Relaxed structures: CdZnO2

In CdZnO2, every Cd atom was replaced by Mg or Ge. Each began in the structure of CdZnO2, and the atoms and the lattice relaxed within its symmetry.

CdZnO2 (Pmc21), relaxed in WC (SIESTA):
{"group": "Pmc2_1", "cell": {"a": 3.364, "b": 5.998, "c": 5.419}, "sites": [["Cd", "2b", 0.5, 0.1757, 0.0001], ["O", "2a", 0, 0.3642, 0.1428], ["O", "2b", 0.5, 0.1794, 0.5928], ["Zn", "2a", 0, 0.3357, 0.5037]]}

GeZnO2 (Pmc21), unstable to distortion according to a learned potential, relaxed in WC (SIESTA):
{"group": "Pmc2_1", "cell": {"a": 3.229, "b": 7.209, "c": 5.04}, "sites": [["Ge", "2b", 0.5, 0.1835, 0.9867], ["O", "2a", 0, 0.343, 0.1047], ["O", "2b", 0.5, 0.2995, 0.6566], ["Zn", "2a", 0, 0.3867, 0.4914]]}

MgZnO2 (Pmc21), held on the lattice of CdZnO2, relaxed in PBEsol (VASP):
{"group": "Pmc2_1", "cell": {"a": 3.38, "b": 5.99, "c": 5.491}, "sites": [["Mg", "2b", 0.5, 0.171, 0.0006], ["O", "2a", 0, 0.3364, 0.12], ["O", "2b", 0.5, 0.1635, 0.6187], ["Zn", "2a", 0, 0.3355, 0.5001]]}

MgZnO2 (Pmc21), held on the lattice of CdZnO2, relaxed in WC (SIESTA):
{"group": "Pmc2_1", "cell": {"a": 3.364, "b": 5.997, "c": 5.421}, "sites": [["Mg", "2b", 0.5, 0.1722, 0.002], ["O", "2a", 0, 0.3396, 0.1204], ["O", "2b", 0.5, 0.1636, 0.6159], ["Zn", "2a", 0, 0.3353, 0.501]]}
